Computed properties of Pb4SnSeS4 (Imm2)

This crystal was built from Pb4SnSeTe4 (Imm2; itself made from PbTe by substitution) by replacing Te by S.

PBE: plane-wave DFT (GPAW), gave the structure
PET-MAD-S 1.6: machine-learned potential, relaxed for itself
MS2: meta-GGA DFT (VASP), at the PBE geometry

Computing times, on virtual CPUs of a shared server
Method | k-points | One run
PBE (GPAW) | 5×5×5 | 9.1 min on 8 CPUs
MS2 (VASP) | 5×5×5 | not given
B3LYP (VASP) | 3×3×3 | not given
PET-MAD-S 1.6 | n/a | under 1 s on 1 CPU
One run is the wall time to compute the 10-atom cell from scratch, at fixed geometry with those k-points, plus any analysis of its bands, orbitals and charges, which differs between methods.

Spin-orbit coupling is left out of the properties listed below, though the crystal holds Pb. The formation energy's elemental references include the S8 molecule.

Band gap (eV): PBE gives 0.18, MS2 gives 0.28
Formation energy (eV/atom): PBE gives −0.519, PET-MAD-S 1.6 gives −0.642
Volume per atom (Å³): PBE gives 27.18, PET-MAD-S 1.6 gives 26.94

The PBE gap is so narrow that the bands may be crossed or inverted.

At 0 K, PET-MAD-S 1.6 finds it unstable, with imaginary vibration at the zone centre (down to 126i cm⁻¹).

The crystal is orthorhombic, Imm2 (No. 44), with a = 4.247 Å, b = 6.015 Å, c = 21.282 Å. Its sites are Se 2a (0, 0, 0.0048); Sn 2b (1/2, 0, 0.1031); S 2a (0, 0, 0.6015), 2a (0, 0, 0.2002), 2a (0, 0, 0.8004), 2a (0, 0, 0.4001); Pb 2b (1/2, 0, 0.4986), 2b (0, 1/2, 0.1970), 2b (1/2, 0, 0.2985), 2b (0, 1/2, 0.3958). Sn has 4 S at 2.96 to 3.01 and 2 Se at 2.98 Å.